Relaxed structures: Na2LaBiS4

A uniaxial stress strained Na2LaBiS4 along [100]. Positive strain is tensile. Indices refer to the conventional cell of the ordered crystal (P2/m). The atoms and the rest of the lattice relaxed, so that the only stress is the imposed one.

Na2LaBiS4 (P2/m), relaxed in r2SCAN+D4:
{"group": "P2/m", "cell": {"a": 7.046, "b": 4.125, "c": 7.134, "beta": 109.74}, "sites": [["Bi", "1g", 0.5, 0, 0.5], ["La", "1e", 0.5, 0.5, 0], ["Na", "1a", 0, 0, 0], ["Na", "1f", 0, 0.5, 0.5], ["S", "2m", 0.2604, 0, 0.7487], ["S", "2n", 0.2601, 0.5, 0.2577]]}

Na2LaBiS4 (P2/m), +0.5% uniaxial strain along [100], relaxed in r2SCAN:
{"group": "P2/m", "cell": {"a": 7.129, "b": 4.135, "c": 7.149, "beta": 109.74}, "sites": [["Bi", "1g", 0.5, 0, 0.5], ["La", "1e", 0.5, 0.5, 0], ["Na", "1a", 0, 0, 0], ["Na", "1f", 0, 0.5, 0.5], ["S", "2m", 0.2625, 0, 0.7489], ["S", "2n", 0.2622, 0.5, 0.2579]]}

Na2LaBiS4 (P2/m), +0.5% uniaxial strain along [100], relaxed in PBEsol:
{"group": "P2/m", "cell": {"a": 7.071, "b": 4.101, "c": 7.092, "beta": 109.74}, "sites": [["Bi", "1g", 0.5, 0, 0.5], ["La", "1e", 0.5, 0.5, 0], ["Na", "1a", 0, 0, 0], ["Na", "1f", 0, 0.5, 0.5], ["S", "2m", 0.2637, 0, 0.7501], ["S", "2n", 0.2627, 0.5, 0.2574]]}

Na2LaBiS4 (P2/m), +1% uniaxial strain along [100], relaxed in r2SCAN:
{"group": "P2/m", "cell": {"a": 7.144, "b": 4.132, "c": 7.165, "beta": 109.83}, "sites": [["Bi", "1g", 0.5, 0, 0.5], ["La", "1f", 0, 0.5, 0.5], ["Na", "1a", 0, 0, 0], ["Na", "1e", 0.5, 0.5, 0], ["S", "2m", 0.2515, 0, 0.737], ["S", "2n", 0.2575, 0.5, 0.2627]]}

Na2LaBiS4 (P2/m), +1% uniaxial strain along [100], relaxed in PBEsol:
{"group": "P2/m", "cell": {"a": 7.086, "b": 4.099, "c": 7.107, "beta": 109.82}, "sites": [["Bi", "1g", 0.5, 0, 0.5], ["La", "1f", 0, 0.5, 0.5], ["Na", "1a", 0, 0, 0], ["Na", "1e", 0.5, 0.5, 0], ["S", "2m", 0.2503, 0, 0.7358], ["S", "2n", 0.2569, 0.5, 0.2632]]}

Na2LaBiS4 (P2/m), +1.5% uniaxial strain along [100], relaxed in r2SCAN:
{"group": "P2/m", "cell": {"a": 7.14, "b": 4.129, "c": 7.2, "beta": 109.94}, "sites": [["Bi", "1g", 0.5, 0, 0.5], ["La", "1f", 0, 0.5, 0.5], ["Na", "1a", 0, 0, 0], ["Na", "1e", 0.5, 0.5, 0], ["S", "2m", 0.252, 0, 0.7366], ["S", "2n", 0.257, 0.5, 0.2632]]}

Na2LaBiS4 (P2/m), +1.5% uniaxial strain along [100], relaxed in PBEsol:
{"group": "P2/m", "cell": {"a": 7.08, "b": 4.096, "c": 7.142, "beta": 109.91}, "sites": [["Bi", "1g", 0.5, 0, 0.5], ["La", "1f", 0, 0.5, 0.5], ["Na", "1a", 0, 0, 0], ["Na", "1e", 0.5, 0.5, 0], ["S", "2m", 0.2508, 0, 0.7354], ["S", "2n", 0.2565, 0.5, 0.2637]]}

Na2LaBiS4 (P2/m), +1.5% uniaxial strain along [100], relaxed in r2SCAN+D4:
{"group": "P2/m", "cell": {"a": 7.117, "b": 4.117, "c": 7.152, "beta": 109.97}, "sites": [["Bi", "1g", 0.5, 0, 0.5], ["La", "1f", 0, 0.5, 0.5], ["Na", "1a", 0, 0, 0], ["Na", "1e", 0.5, 0.5, 0], ["S", "2m", 0.2524, 0, 0.7383], ["S", "2n", 0.2566, 0.5, 0.2615]]}

Na2LaBiS4 (P2/m), +1.5% uniaxial strain along [100], other dimensions held, relaxed in r2SCAN:
{"group": "P2/m", "cell": {"a": 7.167, "b": 4.138, "c": 7.2, "beta": 109.94}, "sites": [["Bi", "1g", 0.5, 0, 0.5], ["La", "1f", 0, 0.5, 0.5], ["Na", "1a", 0, 0, 0], ["Na", "1e", 0.5, 0.5, 0], ["S", "2m", 0.2517, 0, 0.7359], ["S", "2n", 0.2573, 0.5, 0.2638]]}

Na2LaBiS4 (P2/m), +1.5% uniaxial strain along [100], other dimensions held, relaxed in PBEsol:
{"group": "P2/m", "cell": {"a": 7.11, "b": 4.104, "c": 7.142, "beta": 109.94}, "sites": [["Bi", "1g", 0.5, 0, 0.5], ["La", "1f", 0, 0.5, 0.5], ["Na", "1a", 0, 0, 0], ["Na", "1e", 0.5, 0.5, 0], ["S", "2m", 0.2506, 0, 0.7346], ["S", "2n", 0.2567, 0.5, 0.2643]]}
